Rb2K2AuBr2Cl (P2/m)

This crystal was built from Rb4AuBr2Cl (P2/m) by replacing 50% of the Rb by K in an ordered pattern.

We optimised the atoms and lattice with plane-wave r2SCAN in VASP, keeping the symmetry. For comparison we relaxed it with PBEsol (VASP) and the machine-learned potential PET-OMAD-S.

Computing times, on virtual CPUs of a shared Intel Xeon server
Method | k-points | One run
r2SCAN (VASP) | 4×6×4 | not given
PBEsol (VASP) | 4×6×4 | not given
r2SCAN (Quantum ESPRESSO) | 4×6×4 | 3.9 min on 8 CPUs
HLE17 (VASP) | 4×6×4 | not given
MN12-SX (VASP) | 2×3×2 | not given
HSE06 (Quantum ESPRESSO) | 2×3×2 | 5.3 min on 16 CPUs
PET-OMAD-S | n/a | under 1 s on 1 CPU
One run is the wall time to compute the 8-atom cell from scratch, at fixed geometry with those k-points, plus any analysis of its bands, orbitals and charges, which differs between methods.

The formation energy's elemental references include the Br2 molecule.

Band gap (eV): r2SCAN gives 3.54, PBEsol gives 3.20
Formation energy (eV/atom): r2SCAN gives −1.646, PBEsol gives −1.420, PET-OMAD-S gives −1.405
Volume per atom (Å³): r2SCAN gives 37.87, PBEsol gives 36.79, PET-OMAD-S gives 36.78
Bulk modulus (GPa): r2SCAN gives 15, PBEsol gives 14, PET-OMAD-S gives 13
Harmonic-mean electron mass (m_e): r2SCAN gives 0.702, PBEsol gives 0.700
Shear modulus (GPa): r2SCAN gives 8, PBEsol gives 7, PET-OMAD-S gives 7

In r2SCAN the gap is nearly direct; the valence edge is mainly Au s. Local-orbital LDA in the program SIESTA disagrees on the volume per atom, giving 33.80 Å³.

At 0 K, PBEsol finds no imaginary vibration at the zone centre. Its r2SCAN energy of mixing from Rb4AuBr2Cl and K4AuBr2Cl in the P2/m structure is +5 meV/atom.

The crystal is monoclinic (P2/m). Its primitive cell in POSCAR format:
Rb2K2AuBr2Cl
1.0
8.2284 0 -0.0108
0 4.7293 0
-2.7395 0 7.7879
Cl Br Rb K Au
1 2 2 2 1
Direct
0 0.5 0.5
0.5 0.5 0
0.5 0 0.5
0.2412 0 0.7414
0.7588 0 0.2586
0.2506 0.5 0.2574
0.7494 0.5 0.7426
0 0 0